Crystal record: Ni16Cd6Ge7 (Fm-3m)

The starting structure is that of Mg6Ni16Ge7 (Fm-3m), with Mg replaced by Cd.

Method
VASP relaxed the atoms and the lattice in PBE, with PBE PAW potentials (Ni_pv, Ge_d, Cd), a 520 eV cutoff, Gaussian smearing of 0.1 eV and 4×4×4 k-points along the computed cell's own vectors. The spins are collinear and spin–orbit coupling is left out, so no moment has an orbital part. An atom's moment is the part within a sphere round it, so the atoms' moments needn't add up to the cell's.

Computing times, on virtual CPUs of a shared server
Method | k-points | Work | Runs | Total CPU time
PBE (VASP) | 4×4×4 | 1 cell of 29 atoms, relaxed | 2 | 93 min
A total includes any relaxation, mostly from another method's geometry, and further runs for band edges, spin states, other properties or references, whose cells and meshes can differ.

The PBE formation energy is against the pure elements, each relaxed by the same method, and has no fitted corrections. In a test on known compounds, such values lay typically 0.05 eV per atom from measured enthalpies, and over 0.18 in one case of ten. It doesn't show whether the crystal is stable against other compounds.

Structure
The crystal is cubic, Fm-3m (No. 225), with a = 11.625 Å. These and the sites are of the conventional cell, and the computed one has 29 atoms.

Element | Site | Position | Spin moment in PBE (μB)
Ni | 32f | 0.1695, 0.1695, 0.3305 | 0.00
Ni | 32f | 0.1177, 0.1177, 0.1177 | 0.00
Ge | 4a | 0, 0, 0 | 0.00
Ge | 24d | 0, 1/4, 1/4 | 0.00
Cd | 24e | 0, 0, 0.3047 | 0.00

Results
Property | Method and value
Net spin moment of the 29-atom cell | PBE gives 0.00 μB
Formation energy | PBE gives −0.215 eV/atom
Volume | PBE gives 13.54 Å³ per atom

In PBE the state given has no atom with a moment of 0.1 μB or more, and no gap or one of under 0.1 eV. Its spins started with sizes of 1.5 μB on Ni. The crystal was relaxed from a start with parallel spins. No antiparallel start was tried, and one might keep its moments. The relaxation kept the symmetry of the atoms and their starting spins. Any distortions of under 0.02 Å were then averaged out.